InLaSe3 (P21/m)

InLaSe3 was built from ScBiSe3 (P21/m) by replacing Bi by La, then replacing Sc by In.

We optimised the atoms and lattice with plane-wave HSE06 in our DFT code, keeping the symmetry. We then ran SCAN (VASP) on the result. For comparison we relaxed it with r2SCAN (our DFT code) and the machine-learned potential MACE-MPA-0.

Computing times, on virtual CPUs of a shared Intel Xeon server
Method | k-points | One run
HSE06 (our DFT code) | 4×6×3 | 2.3 min on 4 CPUs
r2SCAN (our DFT code) | 4×6×3 | 1.8 min on 1 CPU
SCAN (VASP) | 4×6×3 | not given
OFR2 (VASP) | 4×6×3 | not given
MACE-MPA-0 | n/a | under 1 s on 1 CPU
One run is the wall time to compute the 10-atom cell from scratch, at fixed geometry with those k-points, plus any analysis of its bands, orbitals and charges, which differs between methods.

An atom moved by 0.8 Å as the cell relaxed, so its bonds may not be those that it was built with.

Property | Method and value
Band gap (eV) | HSE06 gives 1.59, r2SCAN gives 1.24, SCAN gives 1.14
Formation energy (eV/atom) | HSE06 gives −1.400, r2SCAN gives −1.449, MACE-MPA-0 gives −1.230
Volume per atom (Å³) | HSE06 gives 29.91, r2SCAN gives 29.90, MACE-MPA-0 gives 31.01
Harmonic-mean electron mass (m_e) | r2SCAN gives 0.292
Harmonic-mean hole mass (m_e) | r2SCAN gives 0.57

In HSE06 the gap is direct. Local-orbital rev-vdW-DF2 in the program CP2K disagrees on the harmonic-mean electron mass, giving 0.193 m_e.

At 0 K, MACE-MPA-0 finds almost no stiffness against one strain.

The crystal is monoclinic (P21/m). Its primitive cell in POSCAR format:
InLaSe3
1.0
6.0116 0 1.0538
0 4.5515 0
-0.5218 0 10.8402
In Se La
2 6 2
Direct
0.298 0.75 0.5918
0.702 0.25 0.4082
0.4933 0.75 0.3611
0.5067 0.25 0.6389
0.7357 0.75 0.0546
0.2643 0.25 0.9454
0.9068 0.75 0.6868
0.0932 0.25 0.3132
0.2199 0.75 0.124
0.7801 0.25 0.876

La has 7 Se at 2.98 to 3.24 Å; In has 4 Se at 2.48 to 2.69 Å.